Relaxed structures: AlInGa2P3As

One point defect at a time was put into AlInGa2P3As: Ga vacancy (next to 4 P); As vacancy. The perfect cell has 32 atoms. Its lattice was held, and the atoms relaxed.

A neutral Ga vacancy (next to 4 P) in AlInGa2P3As (Pm), 32-atom cell, relaxed in PBEsol (VASP):
31
Lattice="-7.9304 0 0 3.9652 -7.9172 -0.007 0 0.01 11.2501" pbc="T T T"
Ga -3.965 -3.981 0.048
Ga 0 -3.91 0.107
P -3.965 -6.186 0.935
P 0 -5.956 1.306
P -3.965 -1.999 1.414
P 0 -1.973 1.421
In -2.107 -5.939 2.683
In 2.107 -5.939 2.683
Al -5.985 -2.078 2.753
Al -1.945 -2.078 2.753
As -5.957 -0.102 4.249
As -1.973 -0.102 4.249
P -5.907 -3.932 4.272
P -2.023 -3.932 4.272
Ga 0 -3.989 5.579
Ga -3.965 -7.892 5.675
Ga 0 -7.885 5.652
Ga -3.965 -3.953 5.672
P 0 -1.986 6.909
P 0 -5.925 7.019
P -3.965 -1.936 6.963
P -3.965 -5.937 7.068
Al -1.961 -5.971 8.439
Al 1.961 -5.971 8.439
In -5.981 -1.794 8.503
In -1.949 -1.794 8.503
As -1.965 -3.982 9.889
As 1.965 -3.982 9.889
P -2.05 -7.719 10.038
P 2.05 -7.719 10.038
Ga 0 -7.902 11.218

A neutral As vacancy in AlInGa2P3As (Pm), 32-atom cell, spin-polarized, relaxed in PBEsol (VASP):
31
Lattice="-7.9304 0 0 3.9652 -7.9172 -0.007 0 0.01 11.2501" pbc="T T T"
Ga -3.958 -7.854 0.001
Ga -0.007 -7.854 0.001
Ga -3.9 -4.028 0.109
Ga -0.065 -4.028 0.109
P -3.937 -1.963 1.39
P -0.028 -1.963 1.39
P -3.779 -5.995 1.451
P -0.186 -5.995 1.451
Al -5.948 -2.14 2.637
In 1.983 -5.896 2.689
Al -1.983 -2.103 2.811
In -1.983 -6.566 3.375
P -1.983 -4.05 4.237
As -1.983 -0.079 4.238
P -5.948 -3.837 4.269
Ga -3.856 -7.751 5.486
Ga -0.11 -7.751 5.486
Ga -3.933 -3.877 5.6
Ga -0.033 -3.877 5.6
P -4.031 -1.842 6.81
P 0.066 -1.842 6.81
P -3.96 -5.859 7.004
P -0.005 -5.859 7.004
In -1.983 -1.818 8.298
Al -1.983 -5.933 8.394
Al 1.983 -5.95 8.389
In -5.948 -1.961 8.447
As -1.983 -3.944 9.839
P -1.983 -7.81 9.888
P 1.983 -7.79 9.904
As 1.983 -4.072 9.983
